Relaxed structures: La2AgCuSi2

In La2AgCuSi2, every Ag atom was replaced by Li, Cd or In. Each began in the structure of La2AgCuSi2, and the atoms and the lattice relaxed within its symmetry.

La2AgCuSi2 (P-6m2), relaxed in vdW-DF3-opt2 (Quantum ESPRESSO):
{"group": "P-6m2", "cell": {"a": 4.353, "c": 8.118}, "sites": [["Ag", "1d", "1/3", "2/3", 0.5], ["Cu", "1a", 0, 0, 0], ["La", "2i", "2/3", "1/3", 0.2437], ["Si", "1b", 0, 0, 0.5], ["Si", "1c", "1/3", "2/3", 0]]}

La2AgCuSi2 (P-6m2), relaxed in r2SCAN+D4 (VASP):
{"group": "P-6m2", "cell": {"a": 4.351, "c": 8.191}, "sites": [["Ag", "1d", "1/3", "2/3", 0.5], ["Cu", "1a", 0, 0, 0], ["La", "2i", "2/3", "1/3", 0.2445], ["Si", "1b", 0, 0, 0.5], ["Si", "1c", "1/3", "2/3", 0]]}

La2AgCuSi2 (P-6m2), relaxed in HSEsol+SOC (our DFT code):
{"group": "P-6m2", "cell": {"a": 4.348, "c": 8.061}, "sites": [["Ag", "1d", "1/3", "2/3", 0.5], ["Cu", "1a", 0, 0, 0], ["La", "2i", "2/3", "1/3", 0.245], ["Si", "1b", 0, 0, 0.5], ["Si", "1c", "1/3", "2/3", 0]]}

La2AgCuSi2 (P-6m2), relaxed in WC (SIESTA):
{"group": "P-6m2", "cell": {"a": 4.334, "c": 8.092}, "sites": [["Ag", "1d", "1/3", "2/3", 0.5], ["Cu", "1a", 0, 0, 0], ["La", "2i", "2/3", "1/3", 0.243], ["Si", "1b", 0, 0, 0.5], ["Si", "1c", "1/3", "2/3", 0]]}

La2LiCuSi2 (P-6m2), relaxed in PBEsol (our DFT code):
{"group": "P-6m2", "cell": {"a": 4.34, "c": 7.866}, "sites": [["Cu", "1a", 0, 0, 0], ["La", "2i", "2/3", "1/3", 0.246], ["Li", "1d", "1/3", "2/3", 0.5], ["Si", "1b", 0, 0, 0.5], ["Si", "1c", "1/3", "2/3", 0]]}

La2LiCuSi2 (P-6m2), relaxed in LDA (VASP):
{"group": "P-6m2", "cell": {"a": 4.306, "c": 7.813}, "sites": [["Cu", "1a", 0, 0, 0], ["La", "2i", "2/3", "1/3", 0.2457], ["Li", "1d", "1/3", "2/3", 0.5], ["Si", "1b", 0, 0, 0.5], ["Si", "1c", "1/3", "2/3", 0]]}

La2LiCuSi2 (P-6m2), relaxed in vdW-DF3-opt2 (Quantum ESPRESSO):
{"group": "P-6m2", "cell": {"a": 4.361, "c": 7.928}, "sites": [["Cu", "1a", 0, 0, 0], ["La", "2i", "2/3", "1/3", 0.2465], ["Li", "1d", "1/3", "2/3", 0.5], ["Si", "1b", 0, 0, 0.5], ["Si", "1c", "1/3", "2/3", 0]]}

La2LiCuSi2 (P-6m2), relaxed in r2SCAN+D4 (VASP):
{"group": "P-6m2", "cell": {"a": 4.364, "c": 8.023}, "sites": [["Cu", "1a", 0, 0, 0], ["La", "2i", "2/3", "1/3", 0.247], ["Li", "1d", "1/3", "2/3", 0.5], ["Si", "1b", 0, 0, 0.5], ["Si", "1c", "1/3", "2/3", 0]]}

La2LiCuSi2 (P-6m2), relaxed in HSE06 (our DFT code):
{"group": "P-6m2", "cell": {"a": 4.391, "c": 7.985}, "sites": [["Cu", "1a", 0, 0, 0], ["La", "2i", "2/3", "1/3", 0.2475], ["Li", "1d", "1/3", "2/3", 0.5], ["Si", "1b", 0, 0, 0.5], ["Si", "1c", "1/3", "2/3", 0]]}

La2LiCuSi2 (P-6m2), relaxed in HSEsol+SOC (our DFT code):
{"group": "P-6m2", "cell": {"a": 4.36, "c": 7.892}, "sites": [["Cu", "1a", 0, 0, 0], ["La", "2i", "2/3", "1/3", 0.2469], ["Li", "1d", "1/3", "2/3", 0.5], ["Si", "1b", 0, 0, 0.5], ["Si", "1c", "1/3", "2/3", 0]]}

La2CdCuSi2 (P-6m2), relaxed in vdW-DF3-opt2 (Quantum ESPRESSO):
{"group": "P-6m2", "cell": {"a": 4.345, "c": 8.385}, "sites": [["Cd", "1d", "1/3", "2/3", 0.5], ["Cu", "1a", 0, 0, 0], ["La", "2i", "2/3", "1/3", 0.2341], ["Si", "1b", 0, 0, 0.5], ["Si", "1c", "1/3", "2/3", 0]]}

La2CdCuSi2 (P-6m2), relaxed in r2SCAN+D4 (VASP):
{"group": "P-6m2", "cell": {"a": 4.336, "c": 8.526}, "sites": [["Cd", "1d", "1/3", "2/3", 0.5], ["Cu", "1a", 0, 0, 0], ["La", "2i", "2/3", "1/3", 0.2338], ["Si", "1b", 0, 0, 0.5], ["Si", "1c", "1/3", "2/3", 0]]}

La2CdCuSi2 (P-6m2), relaxed in HSEsol+SOC (our DFT code):
{"group": "P-6m2", "cell": {"a": 4.35, "c": 8.268}, "sites": [["Cd", "1d", "1/3", "2/3", 0.5], ["Cu", "1a", 0, 0, 0], ["La", "2i", "2/3", "1/3", 0.2339], ["Si", "1b", 0, 0, 0.5], ["Si", "1c", "1/3", "2/3", 0]]}

La2CdCuSi2 (P-6m2), relaxed in WC (SIESTA):
{"group": "P-6m2", "cell": {"a": 4.336, "c": 8.317}, "sites": [["Cd", "1d", "1/3", "2/3", 0.5], ["Cu", "1a", 0, 0, 0], ["La", "2i", "2/3", "1/3", 0.234], ["Si", "1b", 0, 0, 0.5], ["Si", "1c", "1/3", "2/3", 0]]}

La2InCuSi2 (P-6m2), relaxed in LDA (VASP):
{"group": "P-6m2", "cell": {"a": 4.264, "c": 8.47}, "sites": [["Cu", "1a", 0, 0, 0], ["In", "1d", "1/3", "2/3", 0.5], ["La", "2i", "2/3", "1/3", 0.2306], ["Si", "1b", 0, 0, 0.5], ["Si", "1c", "1/3", "2/3", 0]]}

La2InCuSi2 (P-6m2), relaxed in vdW-DF3-opt2 (Quantum ESPRESSO):
{"group": "P-6m2", "cell": {"a": 4.319, "c": 8.606}, "sites": [["Cu", "1a", 0, 0, 0], ["In", "1d", "1/3", "2/3", 0.5], ["La", "2i", "2/3", "1/3", 0.2307], ["Si", "1b", 0, 0, 0.5], ["Si", "1c", "1/3", "2/3", 0]]}

La2InCuSi2 (P-6m2), relaxed in r2SCAN+D4 (VASP):
{"group": "P-6m2", "cell": {"a": 4.31, "c": 8.73}, "sites": [["Cu", "1a", 0, 0, 0], ["In", "1d", "1/3", "2/3", 0.5], ["La", "2i", "2/3", "1/3", 0.2297], ["Si", "1b", 0, 0, 0.5], ["Si", "1c", "1/3", "2/3", 0]]}

La2InCuSi2 (P-6m2), relaxed in HSEsol+SOC (our DFT code):
{"group": "P-6m2", "cell": {"a": 4.295, "c": 8.614}, "sites": [["Cu", "1a", 0, 0, 0], ["In", "1d", "1/3", "2/3", 0.5], ["La", "2i", "2/3", "1/3", 0.2309], ["Si", "1b", 0, 0, 0.5], ["Si", "1c", "1/3", "2/3", 0]]}

La2InCuSi2 (P-6m2), held on the lattice of La2AgCuSi2, relaxed in LDA (VASP):
{"group": "P-6m2", "cell": {"a": 4.291, "c": 8.008}, "sites": [["Cu", "1a", 0, 0, 0], ["In", "1d", "1/3", "2/3", 0.5], ["La", "2i", "2/3", "1/3", 0.2317], ["Si", "1b", 0, 0, 0.5], ["Si", "1c", "1/3", "2/3", 0]]}

La2InCuSi2 (P-6m2), held on the lattice of La2AgCuSi2, relaxed in vdW-DF3-opt2 (Quantum ESPRESSO):
{"group": "P-6m2", "cell": {"a": 4.353, "c": 8.119}, "sites": [["Cu", "1a", 0, 0, 0], ["In", "1d", "1/3", "2/3", 0.5], ["La", "2i", "2/3", "1/3", 0.232], ["Si", "1b", 0, 0, 0.5], ["Si", "1c", "1/3", "2/3", 0]]}

La2InCuSi2 (P-6m2), held on the lattice of La2AgCuSi2, relaxed in r2SCAN+D4 (VASP):
{"group": "P-6m2", "cell": {"a": 4.35, "c": 8.192}, "sites": [["Cu", "1a", 0, 0, 0], ["In", "1d", "1/3", "2/3", 0.5], ["La", "2i", "2/3", "1/3", 0.2314], ["Si", "1b", 0, 0, 0.5], ["Si", "1c", "1/3", "2/3", 0]]}

La2InCuSi2 (P-6m2), held on the lattice of La2AgCuSi2, relaxed in HSEsol+SOC (our DFT code):
{"group": "P-6m2", "cell": {"a": 4.349, "c": 8.06}, "sites": [["Cu", "1a", 0, 0, 0], ["In", "1d", "1/3", "2/3", 0.5], ["La", "2i", "2/3", "1/3", 0.2322], ["Si", "1b", 0, 0, 0.5], ["Si", "1c", "1/3", "2/3", 0]]}
